Relaxed structures: NbPt2

Superlattices of NbPt2 and NbNi2 were built with (100) interfaces. Each has n planes of Pt and then n of Ni, and n was varied. Each stands free: its atoms and lattice relaxed, so the two kinds of layer share one in-plane lattice. The two pure crystals are given unstrained, in the same structure.

NbPt2 (Immm), relaxed in r2SCAN (VASP):
{"group": "Immm", "cell": {"a": 2.809, "b": 3.969, "c": 8.526}, "sites": [["Nb", "2a", 0, 0, 0], ["Pt", "4i", 0, 0, 0.3357]]}

NbPt2 (Immm), relaxed in BLYP (SIESTA):
{"group": "Immm", "cell": {"a": 2.892, "b": 4.035, "c": 8.713}, "sites": [["Nb", "2a", 0, 0, 0], ["Pt", "4i", 0, 0, 0.3366]]}

NbNiPt (Pmmm), 1 + 1 superlattice, relaxed in PBEsol (VASP):
{"group": "Pmmm", "cell": {"a": 2.762, "b": 3.732, "c": 8.245}, "sites": [["Nb", "1a", 0, 0, 0], ["Nb", "1h", 0.5, 0.5, 0.5], ["Ni", "2q", 0, 0, 0.3422], ["Pt", "2t", 0.5, 0.5, 0.177]]}

NbNiPt (Pmmm), 1 + 1 superlattice, relaxed in BLYP (SIESTA):
{"group": "Pmmm", "cell": {"a": 2.869, "b": 3.8, "c": 8.487}, "sites": [["Nb", "1a", 0, 0, 0], ["Nb", "1h", 0.5, 0.5, 0.5], ["Ni", "2q", 0, 0, 0.3458], ["Pt", "2t", 0.5, 0.5, 0.1771]]}

NbNiPt (Pmmn), 2 + 2 superlattice, relaxed in PBEsol (VASP):
{"group": "Pmmn", "origin": 2, "cell": {"a": 3.799, "b": 8.2, "c": 5.46}, "sites": [["Nb", "2a", 0.25, 0.25, 0.3924], ["Nb", "2a", 0.25, 0.25, 0.8824], ["Ni", "4e", 0.25, 0.5856, 0.3764], ["Pt", "4e", 0.25, 0.5782, 0.8551]]}

NbNiPt (Pmmn), 2 + 2 superlattice, relaxed in BLYP (SIESTA):
{"group": "Pmmn", "origin": 2, "cell": {"a": 3.856, "b": 8.433, "c": 5.699}, "sites": [["Nb", "2a", 0.25, 0.25, 0.3917], ["Nb", "2a", 0.25, 0.25, 0.8786], ["Ni", "4e", 0.25, 0.5892, 0.3797], ["Pt", "4e", 0.25, 0.5776, 0.8519]]}
